Relaxed structures: Ti2Co3Ni2Al3

Hydrostatic pressure was applied to Ti2Co3Ni2Al3. The atoms and the lattice relaxed at each pressure.

Ti2Co3Ni2Al3 (P4mm), at 2 GPa, spin-polarized, relaxed in PBEsol (VASP):
{"group": "P4mm", "cell": {"a": 2.83, "c": 14.806}, "sites": [["Al", "1a", 0, 0, 0.2099], ["Al", "1a", 0, 0, 0.4005], ["Al", "1a", 0, 0, 0.5947], ["Co", "1b", 0.5, 0.5, 0.3067], ["Co", "1b", 0.5, 0.5, 0.6924], ["Co", "1b", 0.5, 0.5, 0.8918], ["Ni", "1b", 0.5, 0.5, 0.113], ["Ni", "1b", 0.5, 0.5, 0.4977], ["Ti", "1a", 0, 0, 0.0011], ["Ti", "1a", 0, 0, 0.7922]]}

Ti2Co3Ni2Al3 (P4mm), at 4 GPa, spin-polarized, relaxed in PBEsol (VASP):
{"group": "P4mm", "cell": {"a": 2.818, "c": 14.778}, "sites": [["Al", "1a", 0, 0, 0.21], ["Al", "1a", 0, 0, 0.4005], ["Al", "1a", 0, 0, 0.5946], ["Co", "1b", 0.5, 0.5, 0.3067], ["Co", "1b", 0.5, 0.5, 0.6922], ["Co", "1b", 0.5, 0.5, 0.8918], ["Ni", "1b", 0.5, 0.5, 0.1132], ["Ni", "1b", 0.5, 0.5, 0.4976], ["Ti", "1a", 0, 0, 0.0013], ["Ti", "1a", 0, 0, 0.7921]]}

Ti2Co3Ni2Al3 (P4mm), at 6 GPa, spin-polarized, relaxed in PBEsol (VASP):
{"group": "P4mm", "cell": {"a": 2.807, "c": 14.752}, "sites": [["Al", "1a", 0, 0, 0.21], ["Al", "1a", 0, 0, 0.4005], ["Al", "1a", 0, 0, 0.5945], ["Co", "1b", 0.5, 0.5, 0.3066], ["Co", "1b", 0.5, 0.5, 0.6921], ["Co", "1b", 0.5, 0.5, 0.8919], ["Ni", "1b", 0.5, 0.5, 0.1134], ["Ni", "1b", 0.5, 0.5, 0.4975], ["Ti", "1a", 0, 0, 0.0015], ["Ti", "1a", 0, 0, 0.7921]]}

Ti2Co3Ni2Al3 (P4mm), at 8 GPa, spin-polarized, relaxed in PBEsol (VASP) (doubtful):
{"group": "P4mm", "cell": {"a": 2.795, "c": 14.731}, "sites": [["Al", "1a", 0, 0, 0.21], ["Al", "1a", 0, 0, 0.4005], ["Al", "1a", 0, 0, 0.5943], ["Co", "1b", 0.5, 0.5, 0.3065], ["Co", "1b", 0.5, 0.5, 0.6919], ["Co", "1b", 0.5, 0.5, 0.8921], ["Ni", "1b", 0.5, 0.5, 0.1135], ["Ni", "1b", 0.5, 0.5, 0.4974], ["Ti", "1a", 0, 0, 0.0017], ["Ti", "1a", 0, 0, 0.7921]]}
